Computed properties of MnFe2SiGe (Pmm2)

This crystal was modelled from MnFe2Ge2 (Pmma) by making a 1 + 1 superlattice of Ge and Si (100) planes (on the ordered crystal's own axes).

PBEsol: plane-wave DFT (our DFT code), gave the structure
HSE06: hybrid DFT (our DFT code), relaxed for itself
SevenNet-l3i5: machine-learned potential, relaxed for itself

Computing times, on virtual CPUs of a shared AMD EPYC server
Method | k-points | One run
PBEsol (our DFT code) | 9×7×5 | 1.9 min on 1 CPU
r2SCAN (VASP) | 9×7×5 | not given
mTASK (VASP) | 9×7×5 | not given
HISS (our DFT code) | 9×7×5 | 2.1 min on 16 CPUs
HSE06 (our DFT code) | 9×7×5 | 1.7 min on 16 CPUs
SevenNet-l3i5 | n/a | under 1 s on 1 CPU
PBEsol+DMFT (w2dynamics) | 10×8×6 | not given
One run is the wall time to compute the 10-atom cell from scratch, at fixed geometry with those k-points, plus any analysis of its bands, orbitals and charges, which differs between methods. DMFT's k-points and times are for primitive cells, which can have fewer atoms, and one run covers its bands and all the iterations of its loop.

The formation energy's elemental references include antiferromagnetic fcc Mn. HSE06 tends to make a metal's bands too wide and its moments too large, so a GGA is often nearer to measurement. Bulk MnFe2SiGe (1 + 1 superlattice) was computed with parallel spins. At its relaxed geometry under PBEsol, the lower of two antiparallel starts ends within 15 meV per magnetic atom, so the true order is left open.

The crystal is orthorhombic (Pmm2). Its primitive cell in fractional coordinates:
a, b, c = 3.788, 4.905, 6.608 Å; α, β, γ = 90°, 90°, 90°
Mn 0 0.4976 0.0021
Mn 0 0.0024 0.0021
Fe 0.5 0.4905 0.4974
Fe 0.5 0.0095 0.4974
Fe 0.5 0.25 0.8341
Fe 0.5 0.75 0.1659
Si 0 0.25 0.6274
Si 0.5 0.25 0.1877
Ge 0 0.75 0.3794
Ge 0.5 0.75 0.8064

Property | Method and value
Formation energy (eV/atom) | PBEsol gives −0.251, SevenNet-l3i5 gives −0.266
Spin moment per atom (μB) | PBEsol gives 0.94, HSE06 gives 1.86
Volume per atom (Å³) | PBEsol gives 12.28, SevenNet-l3i5 gives 12.63
Bulk modulus (GPa) | SevenNet-l3i5 gives 151

It has no band gap in PBEsol, and the states at the Fermi level are mainly Fe d and Mn d. It has none in HISS or HSE06 either. Dynamical mean-field theory (PBEsol+DMFT in w2dynamics; U = 6.6 eV and J = 0.82 eV on Fe d; U = 6 eV and J = 0.76 eV on Mn d) describes the paramagnet at 600 K. Such results depend on U and J. The paramagnet is a bad metal, in which d electrons of Mn scatter too strongly to form quasiparticles, so it has no mass enhancement. It has unscreened d moments of up to 2.6 μB.

At 0 K, SevenNet-l3i5 finds no imaginary vibration in a supercell of 80 atoms.